Crystal record: Mg2Ge2SbAs2P (C2)

This crystal was derived from MgGeAs2 (I-42d) by making a 1 + 1 superlattice of As and Sb (001) planes, then replacing 50% of the Sb by P in an ordered pattern.

VASP relaxed the cell in HSE06, with PBE PAW potentials (Mg, P, Ge_d, As, Sb_GW), a 500 eV cutoff, Gaussian smearing of 0.02 eV, 25% exact exchange screened at 0.2 1/Å, and energies, forces and stresses corrected to twice the k-points along each axis by r2SCAN's change. A copy was also relaxed with r2SCAN (VASP) and the machine-learned potential PET-OMAD-S.

Computing times, on virtual CPUs of a shared Intel Xeon server
Method | k-points | One run
HSE06 (VASP) | 2×2×2 | not given
r2SCAN (VASP) | 4×4×4 | not given
MS2 (GPAW) | 4×4×4 | 4.5 min on 6 CPUs
mTASK (VASP) | 4×4×4 | not given
HSE12 (VASP) | 3×3×3 | not given
PET-OMAD-S | n/a | under 1 s on 1 CPU
One run is the wall time to compute the 8-atom cell from scratch, at fixed geometry with those k-points, plus any analysis of its bands, orbitals and charges, which differs between methods. Semilocal runs correct the energies, forces and stresses of HSE06 (VASP) and HSE12 (VASP) for a coarse k-mesh, and a single run's time leaves them out.

Spin-orbit coupling is left out of the properties listed below, though the crystal holds Sb. The formation energy's elemental references include orthorhombic P. The HSE06 k-mesh is coarse, which can put its gap about 0.1 eV off.

The crystal is monoclinic (C2). Its primitive cell in extended XYZ format, in Å:
8
Lattice="6.038 0 -0.0778 0 6.01 0 2.9465 3.005 5.5564" pbc="T T T"
Mg 5.872 3.139 2.667
Mg 0.13 0.134 0.053
Ge 3.077 5.909 2.743
Ge 2.924 2.904 -0.023
P 4.474 4.652 4.138
As 1.656 4.471 1.375
As 4.346 1.466 1.345
Sb 7.493 7.376 4.099

Band gap (eV): HSE06 gives 1.46, r2SCAN gives 1.08
Formation energy (eV/atom): HSE06 gives −0.294, r2SCAN gives −0.301, PET-OMAD-S gives −0.190
Volume per atom (Å³): HSE06 gives 25.38, r2SCAN gives 25.46, PET-OMAD-S gives 25.32
Bulk modulus (GPa): HSE06 gives 59, r2SCAN gives 58, PET-OMAD-S gives 53

In HSE06 the gap is direct; the valence edge is mainly As p and Sb p. Local-orbital PBEsol in the program SIESTA disagrees on the band gap, giving 0.57 eV. All-electron LDA in the program FLEUR disagrees on the band gap, giving 0.58 eV.

At 0 K, PBEsol in the program GPAW finds no imaginary vibration at the zone centre.